Relaxed structures: BaMgCu2P2

In BaMgCu2P2, every Mg atom was replaced by Ca, Zn or Cd. Each began in the structure of BaMgCu2P2, and the atoms and the lattice relaxed within its symmetry.

BaMgCu2P2 (P-3m1), relaxed in r2SCAN+SOC (our DFT code):
{"group": "P-3m1", "cell": {"a": 4.065, "c": 7.849}, "sites": [["Ba", "1a", 0, 0, 0], ["Cu", "2d", "1/3", "2/3", 0.322], ["Mg", "1b", 0, 0, 0.5], ["P", "2d", "1/3", "2/3", 0.7115]]}

BaMgCu2P2 (P-3m1), relaxed in LDA (SIESTA):
{"group": "P-3m1", "cell": {"a": 4.045, "c": 7.489}, "sites": [["Ba", "1a", 0, 0, 0], ["Cu", "2d", "1/3", "2/3", 0.3383], ["Mg", "1b", 0, 0, 0.5], ["P", "2d", "1/3", "2/3", 0.7122]]}

BaCaCu2P2 (P-3m1), relaxed in r2SCAN+SOC (our DFT code):
{"group": "P-3m1", "cell": {"a": 4.096, "c": 8.536}, "sites": [["Ba", "1a", 0, 0, 0], ["Ca", "1b", 0, 0, 0.5], ["Cu", "2d", "1/3", "2/3", 0.2766], ["P", "2d", "1/3", "2/3", 0.7261]]}

BaCaCu2P2 (P-3m1), relaxed in HSE06 (our DFT code):
{"group": "P-3m1", "cell": {"a": 4.148, "c": 8.417}, "sites": [["Ba", "1a", 0, 0, 0], ["Ca", "1b", 0, 0, 0.5], ["Cu", "2d", "1/3", "2/3", 0.2784], ["P", "2d", "1/3", "2/3", 0.7277]]}

BaCaCu2P2 (P-3m1), relaxed in LDA (SIESTA):
{"group": "P-3m1", "cell": {"a": 4.03, "c": 8.328}, "sites": [["Ba", "1a", 0, 0, 0], ["Ca", "1b", 0, 0, 0.5], ["Cu", "2d", "1/3", "2/3", 0.2783], ["P", "2d", "1/3", "2/3", 0.7247]]}

BaZnCu2P2 (P-3m1), unstable to distortion according to a learned potential, relaxed in r2SCAN (our DFT code):
{"group": "P-3m1", "cell": {"a": 4.059, "c": 7.558}, "sites": [["Ba", "1a", 0, 0, 0], ["Cu", "2d", "1/3", "2/3", 0.3623], ["P", "2d", "1/3", "2/3", 0.7134], ["Zn", "1b", 0, 0, 0.5]]}

BaZnCu2P2 (P-3m1), unstable to distortion according to a learned potential, relaxed in r2SCAN+SOC (our DFT code):
{"group": "P-3m1", "cell": {"a": 4.058, "c": 7.558}, "sites": [["Ba", "1a", 0, 0, 0], ["Cu", "2d", "1/3", "2/3", 0.3622], ["P", "2d", "1/3", "2/3", 0.7135], ["Zn", "1b", 0, 0, 0.5]]}

BaZnCu2P2 (P-3m1), unstable to distortion according to a learned potential, relaxed in HSE06 (our DFT code):
{"group": "P-3m1", "cell": {"a": 4.092, "c": 7.523}, "sites": [["Ba", "1a", 0, 0, 0], ["Cu", "2d", "1/3", "2/3", 0.3602], ["P", "2d", "1/3", "2/3", 0.7154], ["Zn", "1b", 0, 0, 0.5]]}

BaZnCu2P2 (P-3m1), unstable to distortion according to a learned potential, relaxed in LDA (SIESTA):
{"group": "P-3m1", "cell": {"a": 4.005, "c": 7.331}, "sites": [["Ba", "1a", 0, 0, 0], ["Cu", "2d", "1/3", "2/3", 0.3648], ["P", "2d", "1/3", "2/3", 0.7158], ["Zn", "1b", 0, 0, 0.5]]}

BaCdCu2P2 (P-3m1), relaxed in r2SCAN (our DFT code) (doubtful):
{"group": "P-3m1", "cell": {"a": 4.094, "c": 8.023}, "sites": [["Ba", "1a", 0, 0, 0], ["Cd", "1b", 0, 0, 0.5], ["Cu", "2d", "1/3", "2/3", 0.3151], ["P", "2d", "1/3", "2/3", 0.7238]]}

BaCdCu2P2 (P-3m1), relaxed in PBEsol (our DFT code):
{"group": "P-3m1", "cell": {"a": 4.059, "c": 7.848}, "sites": [["Ba", "1a", 0, 0, 0], ["Cd", "1b", 0, 0, 0.5], ["Cu", "2d", "1/3", "2/3", 0.3176], ["P", "2d", "1/3", "2/3", 0.7252]]}

BaCdCu2P2 (P-3m1), relaxed in r2SCAN+SOC (our DFT code):
{"group": "P-3m1", "cell": {"a": 4.095, "c": 8.017}, "sites": [["Ba", "1a", 0, 0, 0], ["Cd", "1b", 0, 0, 0.5], ["Cu", "2d", "1/3", "2/3", 0.3154], ["P", "2d", "1/3", "2/3", 0.7239]]}

BaCdCu2P2 (P-3m1), relaxed in HSE06 (our DFT code):
{"group": "P-3m1", "cell": {"a": 4.144, "c": 7.875}, "sites": [["Ba", "1a", 0, 0, 0], ["Cd", "1b", 0, 0, 0.5], ["Cu", "2d", "1/3", "2/3", 0.3202], ["P", "2d", "1/3", "2/3", 0.7243]]}

BaCdCu2P2 (P-3m1), relaxed in LDA (SIESTA):
{"group": "P-3m1", "cell": {"a": 4.065, "c": 7.635}, "sites": [["Ba", "1a", 0, 0, 0], ["Cd", "1b", 0, 0, 0.5], ["Cu", "2d", "1/3", "2/3", 0.3281], ["P", "2d", "1/3", "2/3", 0.7246]]}

BaCdCu2P2 (P-3m1), held on the lattice of BaMgCu2P2, relaxed in r2SCAN+SOC (our DFT code):
{"group": "P-3m1", "cell": {"a": 4.065, "c": 7.848}, "sites": [["Ba", "1a", 0, 0, 0], ["Cd", "1b", 0, 0, 0.5], ["Cu", "2d", "1/3", "2/3", 0.3172], ["P", "2d", "1/3", "2/3", 0.7242]]}

BaCdCu2P2 (P-3m1), held on the lattice of BaMgCu2P2, relaxed in HSE06 (our DFT code):
{"group": "P-3m1", "cell": {"a": 4.113, "c": 7.713}, "sites": [["Ba", "1a", 0, 0, 0], ["Cd", "1b", 0, 0, 0.5], ["Cu", "2d", "1/3", "2/3", 0.3218], ["P", "2d", "1/3", "2/3", 0.7249]]}

BaCdCu2P2 (P-3m1), held on the lattice of BaMgCu2P2, relaxed in LDA (SIESTA):
{"group": "P-3m1", "cell": {"a": 4.044, "c": 7.492}, "sites": [["Ba", "1a", 0, 0, 0], ["Cd", "1b", 0, 0, 0.5], ["Cu", "2d", "1/3", "2/3", 0.3295], ["P", "2d", "1/3", "2/3", 0.7255]]}
